Relaxed structures: Co2Ni3Cu2

One point defect at a time was put into Co2Ni3Cu2: Co vacancy (next to 4 Co and 8 Ni); Cu vacancy (next to 8 Cu and 4 Ni); Ni-on-Cu antisite (next to 8 Cu and 4 Ni). The perfect cell has 35 atoms. Its lattice was held, and the atoms relaxed.

Co2Ni3Cu2 (I4mm), spin-polarized, relaxed in r2SCAN:
{"group": "I4mm", "cell": {"a": 2.466, "c": 24.929}, "sites": [["Co", "2a", 0, 0, 0.1395], ["Co", "2a", 0, 0, 0.4291], ["Cu", "2a", 0, 0, 0.2881], ["Cu", "2a", 0, 0, 0.7142], ["Ni", "2a", 0, 0, 0.5696], ["Ni", "2a", 0, 0, 0.8604], ["Ni", "2a", 0, 0, 0.999]]}

A neutral Co vacancy (next to 4 Co and 8 Ni) in Co2Ni3Cu2 (I4mm), 35-atom cell, spin-polarized, relaxed in r2SCAN:
{"group": "I4", "cell": {"a": 5.515, "c": 24.929}, "sites": [["Co", "2a", 0, 0, 0.661], ["Co", "8c", 0.1002, 0.2991, 0.1611], ["Co", "8c", 0.1002, 0.2978, 0.8707], ["Cu", "2a", 0, 0, 0.0855], ["Cu", "2a", 0, 0, 0.5109], ["Cu", "8c", 0.0994, 0.3006, 0.0107], ["Cu", "8c", 0.1004, 0.3, 0.5857], ["Ni", "2a", 0, 0, 0.2319], ["Ni", "2a", 0, 0, 0.8012], ["Ni", "2a", 0, 0, 0.9391], ["Ni", "8c", 0.097, 0.2948, 0.4374], ["Ni", "8c", 0.0983, 0.2965, 0.3028], ["Ni", "8c", 0.1003, 0.3008, 0.7314]]}

A neutral Co vacancy (next to 4 Co and 8 Ni) in Co2Ni3Cu2 (I4mm), 35-atom cell, spin-polarized, relaxed in PBEsol:
{"group": "I4", "cell": {"a": 5.5, "c": 24.63}, "sites": [["Co", "2a", 0, 0, 0.6614], ["Co", "8c", 0.0984, 0.2954, 0.8705], ["Co", "8c", 0.1006, 0.2996, 0.1613], ["Cu", "2a", 0, 0, 0.0864], ["Cu", "2a", 0, 0, 0.5112], ["Cu", "8c", 0.0996, 0.3008, 0.0112], ["Cu", "8c", 0.1002, 0.3, 0.5866], ["Ni", "2a", 0, 0, 0.2306], ["Ni", "2a", 0, 0, 0.8008], ["Ni", "2a", 0, 0, 0.9394], ["Ni", "8c", 0.0963, 0.295, 0.4373], ["Ni", "8c", 0.0974, 0.2962, 0.3028], ["Ni", "8c", 0.1, 0.3007, 0.7303]]}

A neutral Cu vacancy (next to 8 Cu and 4 Ni) in Co2Ni3Cu2 (I4mm), 35-atom cell, spin-polarized, relaxed in r2SCAN:
{"group": "I4", "cell": {"a": 5.515, "c": 24.929}, "sites": [["Co", "2a", 0, 0, 0.3718], ["Co", "2a", 0, 0, 0.6596], ["Co", "8c", 0.0995, 0.3, 0.8714], ["Co", "8c", 0.1007, 0.2998, 0.16], ["Cu", "2a", 0, 0, 0.0845], ["Cu", "8c", 0.0986, 0.2991, 0.5848], ["Cu", "8c", 0.1086, 0.304, 0.0119], ["Ni", "2a", 0, 0, 0.2302], ["Ni", "2a", 0, 0, 0.8012], ["Ni", "2a", 0, 0, 0.9409], ["Ni", "8c", 0.099, 0.2992, 0.4403], ["Ni", "8c", 0.1001, 0.2999, 0.7302], ["Ni", "8c", 0.1001, 0.2997, 0.3012]]}

A neutral Cu vacancy (next to 8 Cu and 4 Ni) in Co2Ni3Cu2 (I4mm), 35-atom cell, spin-polarized, relaxed in PBEsol:
{"group": "I4", "cell": {"a": 5.5, "c": 24.63}, "sites": [["Co", "2a", 0, 0, 0.3716], ["Co", "2a", 0, 0, 0.6599], ["Co", "8c", 0.0994, 0.2999, 0.8714], ["Co", "8c", 0.1008, 0.2998, 0.1602], ["Cu", "2a", 0, 0, 0.0854], ["Cu", "8c", 0.0986, 0.2989, 0.5857], ["Cu", "8c", 0.1091, 0.304, 0.0122], ["Ni", "2a", 0, 0, 0.2291], ["Ni", "2a", 0, 0, 0.8012], ["Ni", "2a", 0, 0, 0.9407], ["Ni", "8c", 0.099, 0.299, 0.4401], ["Ni", "8c", 0.1001, 0.3, 0.729], ["Ni", "8c", 0.1001, 0.2998, 0.3013]]}

A neutral Ni-on-Cu antisite (next to 8 Cu and 4 Ni) in Co2Ni3Cu2 (I4mm), 35-atom cell, spin-polarized, relaxed in r2SCAN:
{"group": "I4", "cell": {"a": 5.515, "c": 24.929}, "sites": [["Co", "2a", 0, 0, 0.3705], ["Co", "2a", 0, 0, 0.6605], ["Co", "8c", 0.0996, 0.3001, 0.1603], ["Co", "8c", 0.0999, 0.3, 0.871], ["Cu", "2a", 0, 0, 0.0858], ["Cu", "8c", 0.0995, 0.2988, 0.5855], ["Cu", "8c", 0.1017, 0.3002, 0.0121], ["Ni", "2a", 0, 0, 0.2303], ["Ni", "2a", 0, 0, 0.5113], ["Ni", "2a", 0, 0, 0.8009], ["Ni", "2a", 0, 0, 0.9397], ["Ni", "8c", 0.0992, 0.2982, 0.4401], ["Ni", "8c", 0.0999, 0.3001, 0.7303], ["Ni", "8c", 0.1, 0.3002, 0.301]]}

A neutral Ni-on-Cu antisite (next to 8 Cu and 4 Ni) in Co2Ni3Cu2 (I4mm), 35-atom cell, spin-polarized, relaxed in PBEsol:
{"group": "I4", "cell": {"a": 5.5, "c": 24.63}, "sites": [["Co", "2a", 0, 0, 0.3705], ["Co", "2a", 0, 0, 0.6607], ["Co", "8c", 0.0997, 0.3001, 0.1605], ["Co", "8c", 0.1001, 0.3002, 0.8709], ["Cu", "2a", 0, 0, 0.0866], ["Cu", "8c", 0.0996, 0.2989, 0.5863], ["Cu", "8c", 0.1017, 0.3002, 0.0124], ["Ni", "2a", 0, 0, 0.2291], ["Ni", "2a", 0, 0, 0.5118], ["Ni", "2a", 0, 0, 0.8011], ["Ni", "2a", 0, 0, 0.9394], ["Ni", "8c", 0.0992, 0.2985, 0.4398], ["Ni", "8c", 0.1, 0.3001, 0.7291], ["Ni", "8c", 0.1001, 0.3002, 0.3011]]}
